Monoclinic Sb5As3Se12 from first principles

This crystal was built from Sb2Se3 (Pnma) by replacing 37.5% of the Sb by As in an ordered pattern.

How was it computed?
The geometry is from HSE06+D3 (VASP, 370 eV cutoff) under symmetry constraints. Values from r2SCAN+D3(BJ) (VASP) and the machine-learned potential PET-OMat-S+D3(BJ) follow a separate relaxation.

Computing times, on virtual CPUs of a shared Intel Xeon server
Method | k-points | One run
HSE06+D3 (VASP) | 1×3×1 | 9.3 min on 1 CPU
r2SCAN+D3(BJ) (VASP) | 2×5×2 | 4.3 min on 2 CPUs
r2SCAN+rVV10 (VASP) | 2×5×2 | 10 min on 1 CPU
DD-RSH-CAM (VASP) | 1×3×1 | 3.8 min on 2 CPUs
PET-OMat-S+D3(BJ) | n/a | under 1 s on 1 CPU
One run is the wall time to compute the 20-atom cell from scratch, at fixed geometry with those k-points, plus any analysis of its bands, orbitals and charges, which differs between methods. One run of DD-RSH-CAM (VASP) leaves out the run for its permittivity. Semilocal runs correct the energies, forces and stresses of HSE06+D3 (VASP) for a coarse k-mesh, and a single run's time leaves them out.

Spin-orbit coupling is left out of the properties listed below, though the crystal holds Sb. HSE06+D3 (VASP): In tests on layered crystals, this functional mostly had a layer's own lattice within 1%, but put the layers 2 to 3% too far apart. The HSE06+D3 k-mesh is coarse, which can put its gap about 0.1 eV off.

Where are the atoms?
The crystal is monoclinic (Pm). Its primitive cell in POSCAR format:
Sb5As3Se12
1.0
12.1642 0 0.044
0 3.8566 0
0.0419 0 11.3954
Se As Sb
12 3 5
Direct
0.0561 0.25 0.6259
0.9553 0.75 0.3692
0.4441 0.75 0.1271
0.54 0.25 0.8602
0.2142 0.25 0.2985
0.8068 0.75 0.6757
0.2809 0.75 0.8046
0.7052 0.25 0.188
0.3686 0.25 0.5587
0.6303 0.75 0.458
0.1219 0.75 0.0601
0.8667 0.25 0.9481
0.0503 0.25 0.1815
0.4406 0.75 0.6782
0.8786 0.25 0.5385
0.9667 0.75 0.8326
0.5378 0.25 0.3378
0.3523 0.25 0.9663
0.6367 0.75 0.03
0.1471 0.75 0.461

What does the calculation predict?
Property | HSE06+D3 | r2SCAN+D3(BJ) | PET-OMat-S+D3(BJ)
Band gap (eV) | 1.09 | 0.76 | n/a
Formation energy (eV/atom) | n/a | −0.208 | −0.194
Volume per atom (Å³) | 26.73 | 26.68 | 25.60
Harmonic-mean electron mass (m_e) | n/a | 0.345 | n/a

In HSE06+D3 the gap is indirect.

What is known of its stability?
At 0 K, PET-OMat-S+D3(BJ) finds almost no stiffness against one strain. Its HSE06+D3 energy of mixing from Sb2Se3 and As2Se3 in the Pnma structure is +12 meV/atom.